Crystal record: Cu2Ge2STe3 (R3m)

Cu2Ge2STe3 was modelled from Sn2Ge2STe3 (R3m; itself made from GeTe by substitution) by replacing Sn by Pb, then replacing Pb by Cu.

Method
We optimised the atoms and lattice with plane-wave r2SCAN in our DFT code, keeping the symmetry. For comparison we relaxed it with PBEsol (our DFT code), the machine-learned potential MACE-MPA-0 and N12 (VASP).

Computing times, on virtual CPUs of a shared AMD EPYC server
Method | k-points | One run
r2SCAN (our DFT code) | 9×9×9 | 2.5 min on 1 CPU
PBEsol (our DFT code) | 9×9×9 | 98 s on 1 CPU
N12 (VASP) | 9×9×9 | not given
r2SCAN+rVV10 (our DFT code) | 9×9×9 | 1.8 min on 1 CPU
HSE06 (our DFT code) | 9×9×9 | 75 s on 16 CPUs
MN12-SX (VASP) | 5×5×5 | not given
MACE-MPA-0 | n/a | under 1 s on 1 CPU
One run is the wall time to compute the 8-atom cell from scratch, at fixed geometry with those k-points, plus any analysis of its bands, orbitals and charges, which differs between methods.

A machine-learned potential finds that this structure, once disturbed, distorts and gains at least 56 meV per atom. The formation energy's elemental references include the S8 molecule. N12 is a nonseparable gradient functional of the Minnesota family, fitted to molecules and solids. The density of states is a broadened average over interpolated bands, and can be 20% or more from the value at the Fermi level itself.

Structure
The crystal is trigonal (R3m). Its primitive cell in fractional coordinates:
a, b, c = 3.907, 3.907, 13.166 Å; α, β, γ = 90°, 98.53°, 120°
S 0.7617 0.3808 0.1425
Ge 0.0216 0.0108 0.0324
Ge 0.4969 0.2484 0.7453
Cu 0.9895 0.4948 0.4843
Cu 0.4926 0.7463 0.2389
Te 0.2571 0.6286 0.8857
Te 0.7377 0.8688 0.6065
Te 0.2428 0.1214 0.3642

Properties
Property | r2SCAN | PBEsol | MACE-MPA-0 | N12
Formation energy (eV/atom) | 0.016 | −0.039 | −0.043 | 0.022
Volume per atom (Å³) | 21.44 | 20.63 | 21.97 | 20.51
Density of states at E_F (states/eV per atom) | 0.51 | 0.49 | n/a | 0.51
Highest phonon at Γ (cm⁻¹) | 204 | 205 | 185 | n/a

It has no band gap in r2SCAN. It has none in HSE06 either. With 12×12×12 k-points in place of 9×9×9, r2SCAN gives a density of states at E_F of 0.58 states/eV per atom.

Stability
At 0 K, r2SCAN finds it unstable, with imaginary vibration at the zone centre (down to 97i cm⁻¹).